Relaxed structures from a DFT study of interstitial C in Si3N4 (P31c)

They can include metastable forms and reference structures, such as a clean host or a free molecule. Learned potentials proposed many of the starting structures, and made any amorphous part.

A periodic cell (CN48Si36), relaxed in r2SCAN:
85
Lattice="3.8763 -6.7139 5.6197 -7.7525 0 5.6197 -3.8763 -6.7139 -5.6197" pbc="T T T"
N -3.865 -6.74 -3.971
N -2.642 -8.857 -2.581
N -6.344 -6.788 -2.617
N -2.628 -4.63 -2.558
N -1.68 -11.123 -1.279
N -5.015 -9.367 -1.258
N -1.003 -6.471 -1.276
N -8.765 -6.444 -1.288
N -5.699 -4.525 -1.308
N -1.063 -2.687 -1.275
Si -3.542 -8.451 -1.158
N -3.877 -6.753 -1.164
Si -5.527 -6.234 -1.196
Si -2.534 -5.662 -1.155
C -3.846 -2.611 -0.403
Si -1.334 -10.016 0.007
Si -6.175 -9.618 0.018
Si -7.965 -7.298 0.002
Si -0.198 -7.305 0.023
Si -5.392 -3.507 0.035
Si -2.107 -3.045 0.045
N -2.601 -8.849 0.222
N -6.314 -6.798 0.22
N -2.534 -4.719 0.279
N -1.153 -10.844 1.542
N -5.557 -9.06 1.544
N -8.763 -7.045 1.535
N -1.63 -2.338 1.536
Si -10.296 -7.859 1.647
Si -5.484 -7.333 1.65
N -0.996 -7.059 1.575
Si -3.544 -5.067 1.643
N -5.076 -4.243 1.555
Si -1.619 -0.609 1.615
Si 0.324 -11.756 1.659
Si -2.536 -7.876 1.657
N -3.853 -6.761 1.656
N -3.902 -11.255 2.438
N 0.02 -4.436 2.389
N -7.74 -4.525 2.51
Si -4.098 -12.939 2.786
Si -2.343 -10.597 2.78
Si -5.22 -10.19 2.812
Si -7.944 -6.216 2.82
Si -0.184 -6.103 2.783
Si -6.17 -3.882 2.845
Si 1.583 -3.829 2.802
Si -9.083 -3.488 2.818
Si -1.338 -3.454 2.826
N -6.504 -11.344 3.042
N -2.723 -8.919 3
N -6.3 -6.735 3.038
N 1.464 -6.64 2.999
N -2.688 -4.534 3.021
N -6.471 -2.173 3.024
N -5.028 -9.374 4.349
N -0.95 -5.961 4.35
Si 2.29 -6.141 4.434
Si -2.585 -5.512 4.441
N -5.55 -4.445 4.372
Si -7.374 -1.726 4.439
Si -6.412 -12.33 4.461
Si -3.542 -8.464 4.454
N -0.368 -8.328 4.527
N -3.821 -6.743 4.457
Si -5.473 -6.182 4.462
N -7.732 -8.989 5.332
N -3.867 -2.262 5.304
Si -0.22 -6.967 5.511
Si -6.161 -9.639 5.636
Si -5.201 -3.308 5.638
N -6.299 -6.786 5.84
N 1.46 -6.719 5.828
N -6.474 -2.134 5.842
N -6.52 -11.329 5.858
N -2.695 -8.967 5.873
N -2.711 -4.574 5.861
N -1.002 -7.065 7.08
N -5.556 -9.063 7.179
Si -2.532 -7.901 7.228
N -5.018 -4.114 7.171
Si -5.48 -7.325 7.271
N -3.844 -6.761 7.263
Si -3.561 -5.046 7.281
N -3.844 -6.746 10.07

A periodic cell (CN48Si36), relaxed in r2SCAN:
85
Lattice="3.8763 -6.7139 5.6197 -7.7525 0 5.6197 -3.8763 -6.7139 -5.6197" pbc="T T T"
N -3.96 -6.532 -3.909
N -2.675 -8.744 -2.569
N -6.366 -6.699 -2.611
N -2.623 -4.545 -2.624
N -1.738 -11.011 -1.387
N -1.173 -2.555 -1.361
N -5.072 -9.285 -1.311
N -8.799 -6.44 -1.288
N -1.024 -6.359 -1.309
N -5.538 -4.39 -1.343
Si -3.587 -8.38 -1.167
N -3.885 -6.671 -1.165
Si -5.52 -6.124 -1.21
Si -2.562 -5.548 -1.199
Si -1.377 -9.931 -0.101
Si -5.186 -3.272 -0.066
Si -2.282 -2.843 -0.051
Si -6.19 -9.596 -0.025
Si -7.999 -7.285 -0.005
Si -0.211 -7.228 -0.041
N -2.646 -8.785 0.195
N -6.348 -6.758 0.172
N -2.648 -4.533 0.181
N -1.163 -10.699 1.463
N -5.538 -9.03 1.489
N -1.02 -6.985 1.489
N -8.809 -6.942 1.509
N -5.024 -4.085 1.467
N -1.664 -2.25 1.483
Si 0.287 -11.594 1.616
Si -2.547 -7.807 1.611
Si -5.496 -7.296 1.588
N -3.873 -6.689 1.618
Si -3.551 -4.988 1.598
Si -1.66 -0.501 1.598
Si -10.387 -7.601 1.788
N -3.845 -11.186 2.472
N -7.723 -4.449 2.489
N -0.028 -4.446 2.49
Si 1.558 -3.701 2.55
Si -4.117 -12.869 2.79
Si -2.287 -10.507 2.753
Si -5.179 -10.137 2.775
Si -7.957 -6.132 2.787
Si -0.205 -6.13 2.765
Si -6.135 -3.827 2.772
Si -9.09 -3.412 2.753
Si -1.358 -3.401 2.775
N -6.394 -11.339 3.001
N -2.659 -8.832 2.988
N -6.342 -6.736 2.971
N 1.428 -6.67 2.971
N -2.635 -4.567 2.985
N -6.482 -2.136 2.993
N -5.411 -4.498 4.202
N -5.021 -9.308 4.3
N -1.023 -6.401 4.287
Si -7.492 -1.587 4.283
Si -6.419 -12.269 4.447
Si -3.532 -8.425 4.418
N -3.84 -6.739 4.416
Si -5.473 -6.21 4.367
Si 2.223 -6.009 4.372
Si -2.547 -5.59 4.385
N -7.753 -8.907 5.239
N 0.02 -8.919 5.264
N -3.943 -2.28 5.353
Si -6.184 -9.559 5.565
Si -0.201 -7.229 5.563
Si -5.045 -3.61 5.615
N -6.535 -11.242 5.809
N -2.601 -8.86 5.786
N -6.304 -6.721 5.781
N 1.427 -6.664 5.776
N -2.657 -4.587 5.781
C -6.822 -1.929 5.954
N -6.564 -3.131 6.324
N -5.555 -9.005 7.095
N -1.016 -7.002 7.1
Si -2.506 -7.883 7.198
Si -5.482 -7.267 7.218
N -3.814 -6.79 7.225
N -4.858 -4.298 7.196
Si -3.414 -5.123 7.267
N -3.901 -6.607 9.99

A periodic cell (CN48Si36, atomic moments summing to 1.2 μB), relaxed in r2SCAN:
85
Lattice="3.8763 -6.7139 5.6197 -7.7525 0 5.6197 -3.8763 -6.7139 -5.6197" pbc="T T T"
N -3.873 -6.745 -3.974
N -2.653 -8.865 -2.581
N -6.342 -6.782 -2.61
N -2.611 -4.654 -2.57
N -1.68 -11.122 -1.275
N -5.024 -9.368 -1.259
N -1.002 -6.474 -1.277
N -8.765 -6.443 -1.28
N -5.698 -4.521 -1.29
N -1.059 -2.702 -1.273
Si -3.549 -8.454 -1.156
N -3.877 -6.756 -1.161
Si -5.524 -6.23 -1.186
Si -2.533 -5.667 -1.154
C -3.797 -2.652 -0.483
Si -1.334 -10.015 0.012
Si -6.178 -9.617 0.02
Si -7.969 -7.301 0.008
Si -0.202 -7.304 0.023
Si -5.344 -3.465 0.02
Si -2.127 -3.072 0.031
N -2.61 -8.855 0.227
N -6.316 -6.804 0.223
N -2.517 -4.743 0.296
N -1.151 -10.843 1.547
N -5.557 -9.063 1.55
N -8.77 -7.05 1.539
N -5.066 -4.226 1.534
N -1.639 -2.345 1.522
Si -10.304 -7.863 1.648
N -1.002 -7.058 1.568
Si -3.546 -5.071 1.643
Si -1.628 -0.617 1.615
Si 0.324 -11.762 1.66
Si -2.536 -7.875 1.657
Si -5.489 -7.335 1.654
N -3.858 -6.766 1.664
N 0.007 -4.45 2.413
N -3.893 -11.244 2.454
N -7.736 -4.525 2.497
Si -4.092 -12.929 2.801
Si -2.33 -10.591 2.795
Si -5.224 -10.194 2.816
Si -7.951 -6.213 2.816
Si -0.198 -6.123 2.794
Si -6.167 -3.879 2.829
Si 1.572 -3.838 2.807
Si -9.082 -3.493 2.816
Si -1.349 -3.455 2.822
N -6.507 -11.345 3.044
N -2.683 -8.903 3.024
N -6.309 -6.736 3.038
N 1.461 -6.638 3.003
N -2.701 -4.532 3.025
N -6.481 -2.173 3.016
N -5.024 -9.374 4.354
N -0.194 -8.295 4.432
Si 2.284 -6.139 4.439
N -0.988 -6.001 4.356
Si -2.607 -5.506 4.444
N -5.555 -4.44 4.363
Si -7.381 -1.733 4.441
Si -6.417 -12.336 4.463
Si -3.551 -8.449 4.452
N -3.842 -6.735 4.457
Si -5.489 -6.177 4.461
N -7.733 -8.988 5.333
N -3.871 -2.263 5.307
Si -0.241 -6.962 5.545
Si -6.164 -9.641 5.639
Si -5.206 -3.308 5.636
N -2.636 -8.905 5.839
N -6.306 -6.782 5.843
N 1.443 -6.705 5.835
N -6.477 -2.135 5.841
N -6.527 -11.331 5.855
N -2.72 -4.571 5.865
N -1.006 -7.053 7.102
N -5.551 -9.062 7.177
Si -2.533 -7.886 7.236
N -5.029 -4.115 7.171
Si -5.484 -7.323 7.273
N -3.849 -6.756 7.265
Si -3.57 -5.041 7.285
N -3.852 -6.75 10.073

A periodic cell (CN48Si36, charge -1, atomic moments summing to 0.5 μB), relaxed in r2SCAN:
85
Lattice="3.8763 -6.7139 5.6197 -7.7525 0 5.6197 -3.8763 -6.7139 -5.6197" pbc="T T T"
N -3.886 -6.692 -3.957
N -2.69 -8.833 -2.586
N -6.327 -6.624 -2.588
N -2.708 -4.558 -2.558
N -1.672 -11.104 -1.313
N -5.044 -9.311 -1.268
N -1.064 -6.456 -1.276
N -8.803 -6.383 -1.279
N -5.553 -4.381 -1.3
N -1.213 -2.544 -1.253
Si -2.561 -5.588 -1.169
Si -3.561 -8.408 -1.137
N -3.876 -6.706 -1.132
Si -5.504 -6.096 -1.116
Si -1.302 -10.012 -0.041
Si -6.192 -9.514 0.036
Si -8.004 -7.267 -0.007
Si -0.194 -7.273 -0.02
Si -2.326 -2.879 0.032
N -2.577 -8.899 0.188
N -6.374 -6.812 0.154
N -2.542 -4.584 0.226
N -4.958 -5.209 1.403
C -5.422 -3.937 1.445
N -1.162 -10.818 1.502
N -5.576 -8.928 1.539
N -0.944 -7.08 1.544
N -8.807 -6.997 1.529
Si 0.311 -11.712 1.644
Si -5.416 -7.01 1.629
Si -3.316 -5.298 1.601
N -1.714 -2.276 1.551
Si -2.407 -8.01 1.653
Si -10.33 -7.814 1.657
N -3.654 -6.967 1.69
Si -1.646 -0.539 1.66
N -3.907 -11.163 2.486
N -0.005 -4.461 2.491
N -7.879 -4.468 2.619
Si -4.106 -12.844 2.821
Si -2.311 -10.59 2.8
Si -5.247 -10.077 2.774
Si -7.994 -6.181 2.832
Si -0.213 -6.154 2.817
Si 1.559 -3.798 2.803
Si -1.354 -3.41 2.818
Si -6.366 -3.707 2.905
Si -9.188 -3.395 2.856
N -6.52 -11.259 3.028
N 1.424 -6.673 3.039
N -2.607 -4.591 3.003
N -2.565 -8.912 3.08
N -6.388 -6.73 3.076
N -6.664 -2.026 3.052
N -5.016 -9.297 4.332
N -1.032 -6.364 4.35
Si -6.44 -12.258 4.447
Si -3.576 -8.33 4.385
N -3.908 -6.631 4.411
Si -5.543 -6.079 4.428
N -5.659 -4.346 4.366
Si 2.232 -6.105 4.458
Si -2.57 -5.537 4.456
Si -7.502 -1.625 4.489
N -7.717 -8.957 5.286
N 0.011 -8.9 5.265
N -3.924 -2.233 5.292
Si -1.417 -9.835 5.498
Si -6.143 -9.581 5.617
Si -0.229 -7.225 5.628
Si -5.27 -3.242 5.625
N -2.64 -8.63 5.763
N -6.326 -6.704 5.834
N -2.675 -4.521 5.839
N -6.549 -2.079 5.848
N -6.521 -11.267 5.852
N 1.411 -6.686 5.851
N -5.575 -8.994 7.166
N -1.028 -7.002 7.171
N -5.054 -4.048 7.153
Si -2.588 -7.772 7.256
Si -5.512 -7.251 7.259
N -3.895 -6.643 7.268
Si -3.574 -4.95 7.258
N -3.894 -6.646 10.113

A periodic cell (CN48Si36, charge +1, atomic moments summing to 0.7 μB), relaxed in r2SCAN:
85
Lattice="3.8763 -6.7139 5.6197 -7.7525 0 5.6197 -3.8763 -6.7139 -5.6197" pbc="T T T"
N -3.873 -6.742 -3.976
N -2.655 -8.858 -2.582
N -6.341 -6.779 -2.611
N -2.631 -4.63 -2.559
N -1.684 -11.121 -1.284
N -5.025 -9.365 -1.254
N -1.001 -6.474 -1.285
N -8.769 -6.445 -1.282
N -5.664 -4.516 -1.301
N -1.06 -2.699 -1.279
Si -3.547 -8.456 -1.155
N -3.873 -6.758 -1.164
Si -5.516 -6.241 -1.188
Si -2.529 -5.678 -1.169
C -3.813 -2.651 -0.426
Si -1.334 -10.016 0.005
Si -6.181 -9.619 0.023
Si -7.969 -7.3 0.006
Si -0.199 -7.308 0.012
Si -5.429 -3.506 0.044
Si -2.042 -3.114 0.049
N -2.61 -8.857 0.227
N -6.317 -6.793 0.222
N -2.52 -4.746 0.282
N -1.153 -10.844 1.54
N -5.557 -9.062 1.548
N -8.77 -7.045 1.534
N -5.059 -4.211 1.545
N -1.671 -2.342 1.525
Si -10.301 -7.858 1.648
N -1.003 -7.056 1.557
Si -3.544 -5.078 1.646
Si -1.625 -0.602 1.616
Si 0.322 -11.756 1.654
Si -2.536 -7.875 1.652
Si -5.489 -7.336 1.652
N -3.858 -6.765 1.66
N 0.002 -4.439 2.416
N -3.892 -11.241 2.46
N -7.733 -4.524 2.492
Si -4.092 -12.924 2.811
Si -2.329 -10.586 2.782
Si -5.23 -10.192 2.814
Si -7.947 -6.215 2.811
Si -0.199 -6.109 2.765
Si -6.17 -3.875 2.846
Si 1.576 -3.825 2.803
Si -9.08 -3.496 2.803
Si -1.355 -3.448 2.838
N -6.505 -11.348 3.042
N -2.661 -8.897 3.031
N -6.307 -6.731 3.033
N 1.445 -6.654 3.004
N -2.693 -4.54 3.023
N -6.482 -2.168 3.016
N -5.022 -9.374 4.349
N -1.005 -6.072 4.329
Si -3.558 -8.445 4.442
Si 2.285 -6.132 4.425
Si -2.616 -5.516 4.442
N -5.555 -4.438 4.368
Si -7.374 -1.722 4.441
Si -6.418 -12.333 4.463
N -0.138 -8.358 4.512
N -3.847 -6.736 4.456
Si -5.493 -6.175 4.46
N -7.733 -8.991 5.327
N -3.871 -2.264 5.309
Si -6.163 -9.638 5.635
Si -0.23 -6.905 5.568
Si -5.209 -3.305 5.638
N -2.646 -8.907 5.84
N -6.309 -6.778 5.84
N 1.443 -6.688 5.832
N -6.484 -2.136 5.843
N -6.522 -11.328 5.856
N -2.704 -4.58 5.862
N -1.002 -7.054 7.099
N -5.55 -9.061 7.175
Si -2.542 -7.881 7.239
N -5.029 -4.116 7.169
Si -5.49 -7.322 7.266
N -3.854 -6.754 7.263
Si -3.568 -5.04 7.282
N -3.856 -6.746 10.069

A periodic cell (CN96Si72, charge +2), relaxed in r2SCAN:
169
Lattice="0 13.4278 0 11.6288 6.7139 0 -3.8763 6.7139 -11.2395" pbc="T T T"
Si -1.892 10.651 -11.217
Si -0.219 19.62 -11.234
Si 7.592 19.723 -11.238
Si 2.549 23.568 -11.235
N -2.93 9.13 -11.136
Si 5.935 16.508 -11.145
N 1.291 11.331 -11.024
N 5.297 13.358 -11.022
N -2.398 13.492 -10.992
N 1.219 15.588 -11.028
N -2.623 18.049 -11.029
N 5.081 17.969 -11.021
N 1.43 20.134 -11.016
N 5.106 22.265 -11.025
N 2.731 9.318 -9.708
N -1.553 11.162 -9.661
N 2.864 13.125 -9.706
N -1.148 16.068 -9.715
N 2.191 17.833 -9.717
N 6.77 19.767 -9.726
N -1.041 19.88 -9.716
N 6.083 24.528 -9.707
Si 1.342 12.315 -9.59
Si 6.113 12.827 -9.589
Si -1.575 12.925 -9.571
N 7.755 13.438 -9.615
N 0.044 13.459 -9.593
Si 0.33 15.162 -9.601
N 6.432 15.89 -9.617
Si -2.551 19.025 -9.599
Si 5.204 18.986 -9.597
Si 2.26 19.564 -9.598
N 3.904 20.125 -9.603
Si 4.208 21.832 -9.6
Si 7.976 15.125 -9.514
N 0.013 8.952 -8.758
N 7.763 22.366 -8.76
N 3.837 15.66 -8.717
Si -0.202 7.263 -8.43
Si 1.593 9.605 -8.43
Si -1.303 9.992 -8.388
Si 3.651 13.963 -8.416
Si -2.297 16.322 -8.439
Si 2.497 16.716 -8.424
Si 7.544 20.684 -8.429
Si 6.415 23.403 -8.431
Si 5.374 16.292 -8.317
N -2.627 8.855 -8.239
N 1.216 11.292 -8.215
N -2.443 13.447 -8.205
N 5.297 13.44 -8.202
N 1.227 15.564 -8.2
N -2.667 18.01 -8.221
N 5.09 17.993 -8.202
N 1.435 20.162 -8.213
N 5.14 22.242 -8.22
N -1.022 7.027 -6.907
N 2.189 9.03 -6.898
N -1.142 10.805 -6.88
N 6.6 10.803 -6.903
N 2.843 13.731 -6.889
N -1.688 15.746 -6.903
N 2.711 17.538 -6.901
N 6.727 20.43 -6.918
Si 2.252 7.298 -6.784
Si 0.331 11.734 -6.783
Si 8.068 11.722 -6.792
N 0.004 13.431 -6.786
N 7.756 13.428 -6.799
Si -1.622 14.016 -6.783
Si 6.119 13.987 -6.768
Si 9.075 14.543 -6.791
Si 1.316 14.556 -6.79
N 6.053 15.723 -6.847
Si 4.186 18.449 -6.783
N 3.881 20.145 -6.787
Si 5.201 21.261 -6.79
N 3.878 11.194 -5.936
N -0.002 17.91 -5.924
N 7.763 17.891 -5.94
Si -0.219 6.171 -5.62
Si 2.532 10.157 -5.623
Si 5.449 10.538 -5.629
Si 3.652 12.876 -5.611
Si -1.353 16.872 -5.628
Si 6.413 16.866 -5.6
Si 9.332 17.239 -5.617
Si 1.57 17.263 -5.628
Si 7.539 19.581 -5.642
N 1.423 6.7 -5.398
N 5.087 8.85 -5.411
N 1.258 11.322 -5.4
N 9.001 11.316 -5.407
N 5.296 13.4 -5.389
N 1.207 15.574 -5.407
N 8.968 15.553 -5.414
N 5.122 18.015 -5.412
N 9.181 20.108 -5.418
N -1.179 2.607 -4.09
N -1.023 6.409 -4.084
N 2.721 9.334 -4.095
N 6.057 11.117 -4.096
N 2.848 13.132 -4.072
N 6.622 16.038 -4.084
N 2.203 17.837 -4.097
N 9.967 17.805 -4.102
N 6.717 19.844 -4.132
Si 2.257 6.143 -3.982
N 3.884 6.711 -3.979
Si 4.192 8.414 -3.989
Si 1.32 12.312 -3.981
Si 9.074 12.3 -3.982
Si 6.121 12.844 -3.971
N -0.002 13.433 -3.971
N 7.756 13.418 -3.971
Si 0.299 15.134 -4.007
Si 8.084 15.116 -3.982
Si 5.206 19.025 -4.014
Si 10.002 19.534 -4.01
N 7.698 8.929 -3.219
N 3.914 15.664 -3.166
N 0.022 8.953 -3.113
Si 9.243 9.573 -2.874
Si 2.578 16.694 -2.871
Si 7.511 7.244 -2.847
Si -0.198 7.268 -2.825
Si 1.59 9.62 -2.817
Si 6.378 9.979 -2.84
Si 3.67 13.992 -2.814
Si 5.489 16.318 -2.819
Si 10.293 16.696 -2.814
N 1.44 6.719 -2.573
N 5.105 8.833 -2.595
N 1.217 11.306 -2.591
N 8.967 11.267 -2.601
N 5.297 13.439 -2.576
N 9.021 15.528 -2.599
N 1.236 15.595 -2.619
N 5.185 18.017 -2.627
N 9.132 20.071 -2.64
N 2.926 4.05 -1.33
N 6.735 7.02 -1.288
N 9.635 8.869 -1.313
N 2.213 9.048 -1.287
N 6.594 10.797 -1.302
N 10.616 13.72 -1.288
Si 1.271 14.564 -1.257
N 6.072 15.738 -1.278
N 10.477 17.529 -1.283
Si 4.341 5.059 -1.217
N 3.914 6.723 -1.173
Si 9.925 7.171 -1.22
Si 2.293 7.323 -1.181
Si 5.216 7.861 -1.17
Si 0.32 11.726 -1.173
Si 8.053 11.719 -1.2
N -0.022 13.449 -1.176
N 7.767 13.417 -1.165
N 2.832 13.829 -1.243
Si 6.132 14.007 -1.164
Si 9.074 14.548 -1.175
N 0.415 4.61 -0.402
N 3.876 11.224 -0.325
N 7.767 17.886 -0.316
C 11.529 10.167 -0.234
Si 7.522 6.14 -0.003
Si 2.536 10.175 -0.008
Si 5.448 10.559 -0.015
Si 9.339 17.244 -0.001

A periodic cell (CN96Si72, charge +4), relaxed in r2SCAN:
169
Lattice="0 13.4278 0 11.6288 6.7139 0 -3.8763 6.7139 -11.2395" pbc="T T T"
Si -2.304 10.536 -11.235
Si -1.333 16.877 -11.152
Si 6.406 16.873 -11.236
Si 7.535 19.581 -11.205
Si 5.443 23.957 -11.189
N -2.665 8.848 -11.002
N 1.25 11.312 -11.025
N -2.457 13.423 -11.028
N 5.307 13.392 -11.021
N 1.202 15.561 -11.022
N -2.632 18.011 -11.01
N 5.136 18.044 -11.031
N 1.413 20.11 -11.017
N 5.103 22.272 -10.965
N 2.716 9.327 -9.708
N -1.7 11.118 -9.701
N 2.854 13.118 -9.713
N -1.15 16.038 -9.669
N 6.593 16.057 -9.705
N 2.187 17.818 -9.71
N -1.03 19.828 -9.73
N 6.723 19.838 -9.702
N 6.083 24.543 -9.694
Si 1.326 12.307 -9.606
Si -1.622 12.852 -9.597
Si 6.124 12.85 -9.589
N 0.005 13.423 -9.601
N 7.758 13.435 -9.57
Si 0.329 15.119 -9.585
Si 8.052 15.139 -9.589
Si -2.562 19.022 -9.592
Si 5.192 19.017 -9.59
Si 2.253 19.546 -9.605
N 3.876 20.137 -9.592
Si 4.181 21.837 -9.562
N -0.006 8.961 -8.75
N 3.875 15.659 -8.737
N 7.755 22.372 -8.726
Si -0.191 7.272 -8.504
Si 1.573 9.612 -8.443
Si -1.347 10 -8.432
Si 3.653 13.971 -8.435
Si -2.308 16.309 -8.409
Si 5.44 16.312 -8.438
Si 2.526 16.694 -8.429
Si 7.539 20.683 -8.424
Si 6.404 23.403 -8.426
N -2.654 8.859 -8.165
N 1.214 11.293 -8.218
N -2.447 13.443 -8.216
N 5.298 13.441 -8.207
N 1.246 15.543 -8.201
N -2.657 18.007 -8.207
N 5.083 17.998 -8.212
N 1.427 20.157 -8.22
N 5.127 22.249 -8.193
N -1.011 6.994 -6.966
N 2.183 9.028 -6.902
N -1.132 10.798 -6.883
N 6.596 10.81 -6.901
N 2.843 13.722 -6.903
Si 9.085 14.469 -6.875
N -1.696 15.732 -6.88
N 6.069 15.728 -6.903
N 2.709 17.524 -6.894
N 6.731 20.396 -6.901
Si 2.27 7.302 -6.817
Si 0.34 11.74 -6.803
Si 8.056 11.711 -6.807
N 0.003 13.427 -6.78
Si -1.627 13.998 -6.797
Si 6.102 14 -6.787
Si 1.322 14.547 -6.787
Si 4.183 18.44 -6.799
N 3.883 20.14 -6.784
Si 5.216 21.241 -6.791
N 7.752 13.428 -6.747
N 3.889 11.187 -5.939
N 7.773 17.811 -5.906
N -0.003 17.874 -5.876
Si -0.146 6.113 -5.79
Si 2.537 10.172 -5.663
Si 5.459 10.529 -5.632
Si 3.649 12.875 -5.635
Si -1.365 16.831 -5.603
Si 6.354 16.857 -5.644
Si 1.6 17.218 -5.606
Si 9.382 17.339 -5.611
Si 7.531 19.548 -5.624
N 1.424 6.702 -5.425
N 5.129 8.837 -5.411
N 1.243 11.299 -5.405
N 8.996 11.309 -5.413
N 5.285 13.408 -5.4
N 1.219 15.548 -5.388
N 5.124 18.033 -5.413
N 9.177 20.075 -5.424
N 9.297 15.411 -5.212
C -1.286 8.136 -4.451
N -1.128 6.696 -4.271
N -1.162 2.602 -4.079
N 2.784 9.342 -4.103
N 6.065 11.106 -4.09
N 2.847 13.103 -4.09
N 6.542 16.047 -4.108
N 2.176 17.835 -4.076
N 9.913 17.876 -4.059
N 6.738 19.816 -4.089
Si 2.266 6.13 -4.012
N 3.883 6.706 -3.985
Si 4.27 8.375 -4.004
Si 1.31 12.322 -4.017
Si 8.92 12.266 -4.019
Si 6.047 12.829 -3.969
N 0 13.426 -3.968
N 7.69 13.438 -3.957
Si 0.323 15.129 -3.964
Si 5.204 19.006 -3.977
Si 9.991 19.622 -3.972
Si 7.894 15.114 -3.789
N -0.563 8.756 -3.542
N 7.759 8.962 -3.125
N 3.849 15.665 -3.128
Si 7.532 7.268 -2.81
Si 9.334 9.597 -2.802
Si 6.405 9.983 -2.808
Si 3.629 13.982 -2.81
Si 5.399 16.323 -2.791
Si 2.508 16.705 -2.793
Si 10.052 16.815 -2.755
Si -0.195 7.18 -2.722
Si 2.107 9.863 -2.684
N 1.423 6.777 -2.62
N 5.12 8.828 -2.587
N 1.214 11.269 -2.608
N 9.009 11.328 -2.61
N 5.272 13.448 -2.582
N 1.232 15.544 -2.572
N 5.075 18.005 -2.593
N 9.176 20.179 -2.584
N 8.811 15.635 -2.463
N 2.708 4.109 -1.274
N 6.731 7.013 -1.282
N 9.946 9.035 -1.272
N 6.602 10.812 -1.288
N 2.829 13.715 -1.285
N 10.592 13.771 -1.271
N 6.044 15.737 -1.28
N 10.499 17.461 -1.258
Si 4.19 5.008 -1.162
N 3.882 6.713 -1.178
Si 2.27 7.275 -1.153
Si 9.997 7.301 -1.153
Si 5.209 7.828 -1.157
N 2.214 9.034 -1.24
Si 8.069 11.729 -1.161
N -0.004 13.408 -1.161
N 7.739 13.428 -1.164
Si 6.096 14.005 -1.156
Si 1.31 14.546 -1.152
Si 0.32 11.718 -1.143
Si 9.021 14.565 -1.096
N 0.002 4.484 -0.326
N 3.874 11.176 -0.337
N 7.765 17.892 -0.318
Si 7.536 6.156 -0.001
Si 5.461 10.529 -0.002
Si 3.652 12.87 -0.018
Si 6.401 16.865 0
